Relaxed structures: PdNi5

In PdNi5, the spins of the Ni atoms were started parallel, alternating in sign from one plane of Ni to the next, or absent. Indices refer to the conventional cell of the ordered crystal (C2/m). On the cubic axes of the simpler crystal in which Pd and Ni aren't told apart, (010) is of the type {110}. The atoms, the lattice and the sizes of the moments relaxed in each state.

PdNi5 (C2/m), spins ferromagnetic, relaxed in PBEsol (VASP):
{"group": "C2/m", "cell": {"a": 10.773, "b": 2.537, "c": 5.038, "beta": 103.43}, "sites": [["Ni", "2c", 0, 0, 0.5], ["Ni", "4i", 0.17, 0.5, 0.3433], ["Ni", "4i", 0.1724, 0.5, 0.8285], ["Pd", "2a", 0, 0, 0]]}

PdNi5 (C2/m), spins alternating (010) planes, relaxed in PBEsol (VASP):
{"group": "C2/m", "cell": {"a": 10.717, "b": 2.537, "c": 5.043, "beta": 103.48}, "sites": [["Ni", "2c", 0, 0, 0.5], ["Ni", "4i", 0.1701, 0.5, 0.3429], ["Ni", "4i", 0.1723, 0.5, 0.8282], ["Pd", "2a", 0, 0, 0]]}

PdNi5 (C2/m), no spin, relaxed in PBEsol (VASP):
{"group": "C2/m", "cell": {"a": 10.666, "b": 2.546, "c": 5.048, "beta": 103.58}, "sites": [["Ni", "2c", 0, 0, 0.5], ["Ni", "4i", 0.1701, 0.5, 0.3434], ["Ni", "4i", 0.1726, 0.5, 0.8286], ["Pd", "2a", 0, 0, 0]]}
